Relaxed structures: MoMn2Al

Films of MoMn2Al with (110) faces were cut to different thicknesses. Each has the bulk's composition, and bare surfaces. The in-plane lattice was held at the bulk's, and all atoms relaxed.

MoMn2Al (P4/mmm), spin-polarized, relaxed in r2SCAN (doubtful):
{"group": "P4/mmm", "cell": {"a": 3.137, "c": 5.927}, "sites": [["Al", "1d", 0.5, 0.5, 0.5], ["Mn", "2g", 0, 0, 0.2435], ["Mo", "1c", 0.5, 0.5, 0]]}

The (110) surface of MoMn2Al (P4/mmm), 4.2 Å film, spin-polarized, relaxed in PBEsol (doubtful):
8
Lattice="5.7528 0 0 0 4.1647 0 0 0 15.0824" pbc="T T F"
Al 2.876 0 6.165
Mo 0 0 6.424
Mn 1.418 2.082 6.72
Mn 4.335 2.082 6.72
Mn 1.418 0 8.362
Mn 4.335 0 8.362
Mo 0 2.082 8.658
Al 2.876 2.082 8.917

The (110) surface of MoMn2Al (P4/mmm), 4.2 Å film, spin-polarized, relaxed in r2SCAN (doubtful):
8
Lattice="5.9263 0 0 0 4.4374 0 0 0 15.0824" pbc="T T F"
Al 2.963 0 6.218
Mo 0 0 6.405
Mn 1.433 2.219 6.568
Mn 4.493 2.219 6.568
Mn 1.433 0 8.514
Mn 4.493 0 8.514
Mo 0 2.219 8.677
Al 2.963 2.219 8.865

The (110) surface of MoMn2Al (P4/mmm), 6.2 Å film, spin-polarized, relaxed in PBEsol (doubtful):
12
Lattice="5.7528 0 0 0 4.1647 0 0 0 17.1647" pbc="T T F"
Al 2.876 0 6.314
Mo 0 0 6.439
Mn 1.393 2.082 6.601
Mn 4.36 2.082 6.601
Mn 1.373 0 8.582
Mn 4.38 0 8.582
Mo 0 2.082 8.582
Al 2.876 2.082 8.582
Mn 1.393 2.082 10.564
Mn 4.36 2.082 10.564
Mo 0 0 10.726
Al 2.876 0 10.851

The (110) surface of MoMn2Al (P4/mmm), 6.2 Å film, spin-polarized, relaxed in r2SCAN (doubtful):
12
Lattice="5.9263 0 0 0 4.4374 0 0 0 17.1647" pbc="T T F"
Al 2.963 0 6.335
Mo 0 0 6.408
Mn 1.437 2.219 6.367
Mn 4.49 2.219 6.367
Mn 1.429 0 8.582
Mn 4.498 0 8.582
Mo 0 2.219 8.582
Al 2.963 2.219 8.582
Mo 0 0 10.757
Al 2.963 0 10.83
Mn 1.437 2.219 10.797
Mn 4.49 2.219 10.797

The (110) surface of MoMn2Al (P4/mmm), 8.3 Å film, spin-polarized, relaxed in PBEsol:
16
Lattice="5.7528 0 0 0 4.1647 0 0 0 19.2471" pbc="T T F"
Al 2.876 0 6.276
Mo 0 0 6.443
Mn 1.409 2.082 6.628
Mn 4.344 2.082 6.628
Mn 1.391 0 8.495
Mn 4.362 0 8.495
Mo 0 2.082 8.6
Al 2.876 2.082 8.667
Mo 0 0 10.647
Al 2.876 0 10.58
Mn 1.391 2.082 10.753
Mn 4.362 2.082 10.753
Mn 1.409 0 12.619
Mn 4.344 0 12.619
Mo 0 2.082 12.804
Al 2.876 2.082 12.971

The (110) surface of MoMn2Al (P4/mmm), 8.3 Å film, spin-polarized, relaxed in r2SCAN (doubtful):
16
Lattice="5.9263 0 0 0 4.4374 0 0 0 19.2471" pbc="T T F"
Al 2.963 0 6.149
Mo 0 0 6.265
Mn 1.445 2.219 6.394
Mn 4.481 2.219 6.394
Mn 1.441 0 8.395
Mn 4.485 0 8.395
Mo 0 2.219 8.564
Al 2.963 2.219 8.634
Al 2.963 0 10.613
Mo 0 0 10.683
Mn 1.441 2.219 10.852
Mn 4.485 2.219 10.852
Mn 1.445 0 12.853
Mn 4.481 0 12.853
Mo 0 2.219 12.982
Al 2.963 2.219 13.098
